HfVO4 (P4/nmm)

This crystal was modelled from HfZrO4 (P4/nmm; itself made from ZrO2 by substitution) by replacing Zr by V.

The geometry is from r2SCAN (VASP, 520 eV cutoff) under symmetry constraints. Single-point runs followed with PBEsol+SOC (VASP). Values from PBEsol (VASP) follow a separate relaxation.

Computing times, on virtual CPUs of a shared Intel Xeon server
Method | k-points | One run
r2SCAN (VASP) | 8×8×3 | 5.2 min on 2 CPUs
PBEsol (VASP) | 8×8×3 | 5.5 min on 1 CPU
PBEsol+SOC (VASP) | 8×8×3 | 1.8 min on 6 CPUs
LAK (VASP) | 8×8×3 | 13 min on 2 CPUs
HLE17 (VASP) | 8×8×3 | 37 min on 2 CPUs
HSE06 (VASP) | 5×5×2 | 20 min on 16 CPUs
One run is the wall time to compute the 12-atom cell from scratch, at fixed geometry with those k-points, plus any analysis of its bands, orbitals and charges, which differs between methods.

A machine-learned potential finds that this structure, once disturbed, distorts and gains at least 127 meV per atom. r2SCAN often misses the gap of magnetic compounds like this one. The density of states is a broadened average over interpolated bands, and can be 20% or more from the value at the Fermi level itself. Bulk HfVO4 was computed with parallel spins. At its relaxed geometry under PBEsol, one antiparallel start ends about 70 meV per magnetic atom higher, and no other order was tried.

Property | Method and value
Formation energy (eV/atom) | r2SCAN gives −3.045, PBEsol gives −2.833
Spin moment per atom (μB) | r2SCAN gives 0.17, PBEsol gives 0.17, PBEsol+SOC gives 0.17
Volume per atom (Å³) | r2SCAN gives 9.75, PBEsol gives 9.64
Density of states within 0.4 eV of E_F (states/eV per atom) | r2SCAN gives 0.21, PBEsol gives 0.36, PBEsol+SOC gives 0.37

It has no band gap in r2SCAN, and the states at the Fermi level are mainly V d.

At 0 K, the machine-learned potential SevenNet-0 finds it unstable, with imaginary vibration at the zone centre (down to 162i cm⁻¹).

The crystal is tetragonal (P4/nmm). Its primitive cell in extended XYZ format, in Å:
12
Lattice="3.4639 0 0 0 3.4639 0 0 0 9.7531" pbc="T T T"
O 0 0 0
O 0 0 2.335
O 1.732 1.732 2.335
O 1.732 1.732 4.877
O 0 0 4.877
O 0 0 7.418
O 1.732 1.732 7.418
O 1.732 1.732 0
V 1.732 0 8.587
V 0 1.732 1.166
Hf 1.732 0 3.602
Hf 0 1.732 6.151